Trigonal Ga4Al2P3Sb2As from first principles

Ga4Al2P3Sb2As was derived from In4Al2P3As3 (R3; itself made from InAs by substitution) by replacing 66.7% of the As by Sb in an ordered pattern, then replacing In by Ga.

How was it computed?
r2SCAN: meta-GGA DFT (VASP), gave the structure
HSE06: hybrid DFT (VASP), at the r2SCAN geometry
PBEsol: plane-wave DFT (VASP), relaxed for itself

Computing times, on virtual CPUs of a shared Intel Xeon server
Method | k-points | One run
r2SCAN (VASP) | 6×6×6 | 3.3 min on 6 CPUs
PBEsol (VASP) | 6×6×6 | 2.6 min on 4 CPUs
TASK (VASP) | 6×6×6 | 9.8 min on 2 CPUs
HSE06 (VASP) | 3×3×3 | 6.9 min on 16 CPUs
One run is the wall time to compute the 12-atom cell from scratch, at fixed geometry with those k-points, plus any analysis of its bands, orbitals and charges, which differs between methods.

Spin-orbit coupling is left out of the properties listed below, though the crystal holds Sb. The formation energy's elemental references include orthorhombic P.

Where are the atoms?
data_Ga4Al2P3Sb2As
_symmetry_space_group_name_H-M 'R3'
_symmetry_Int_Tables_number 146
_cell_length_a 6.976
_cell_length_b 6.976
_cell_length_c 19.981
_cell_angle_alpha 90
_cell_angle_beta 90
_cell_angle_gamma 120
loop_
_atom_site_label
_atom_site_fract_x
_atom_site_fract_y
_atom_site_fract_z
Al1 0 0 0.1641
Al2 0 0 0.8228
P1 0.3298 0.3345 0.1252
Sb1 0 0 0.6273
As1 0 0 0.2905
Sb2 0 0 0.9555
Ga1 0 0 0.4961
Ga2 0.3285 0.3483 0.0064

What does the calculation predict?
Method | Band gap (eV) | Formation energy (eV/atom) | Volume per atom (Å³) | Harmonic-mean electron mass (m_e)
r2SCAN | 0.84 | −0.405 | 23.39 | 0.202
HSE06 | 1.12 | n/a | n/a | n/a
PBEsol | 0.40 | −0.278 | 23.23 | n/a

In r2SCAN the gap is direct; the valence edge is mainly Sb p and As p. TASK in the program VASP disagrees on the band gap, giving 1.44 eV.

What is known of its stability?
At 0 K, the machine-learned potential PET-OMat-S finds no imaginary vibration at the zone centre.